Relaxed structures: SrO2

In SrO2, every Sr atom was replaced by Ca or Ba. Each began in the structure of SrO2, and the atoms and the lattice relaxed within its symmetry.

SrO2 (I4/mmm), unstable to distortion according to a learned potential, relaxed in vdW-DF-cx (SIESTA):
{"group": "I4/mmm", "cell": {"a": 3.532, "c": 6.73}, "sites": [["O", "4e", 0, 0, 0.3875], ["Sr", "2a", 0, 0, 0]]}

CaO2 (I4/mmm), unstable to distortion according to a learned potential, relaxed in vdW-DF-cx (SIESTA):
{"group": "I4/mmm", "cell": {"a": 3.264, "c": 6.834}, "sites": [["Ca", "2a", 0, 0, 0], ["O", "4e", 0, 0, 0.3886]]}

CaO2 (I4/mmm), held on the lattice of SrO2, relaxed in r2SCAN (VASP):
{"group": "I4/mmm", "cell": {"a": 3.545, "c": 6.692}, "sites": [["Ca", "2a", 0, 0, 0], ["O", "4e", 0, 0, 0.3872]]}

CaO2 (I4/mmm), held on the lattice of SrO2, relaxed in PBEsol (VASP):
{"group": "I4/mmm", "cell": {"a": 3.523, "c": 6.633}, "sites": [["Ca", "2a", 0, 0, 0], ["O", "4e", 0, 0, 0.3871]]}

CaO2 (I4/mmm), held on the lattice of SrO2, relaxed in vdW-DF-cx (SIESTA):
{"group": "I4/mmm", "cell": {"a": 3.532, "c": 6.729}, "sites": [["Ca", "2a", 0, 0, 0], ["O", "4e", 0, 0, 0.3869]]}
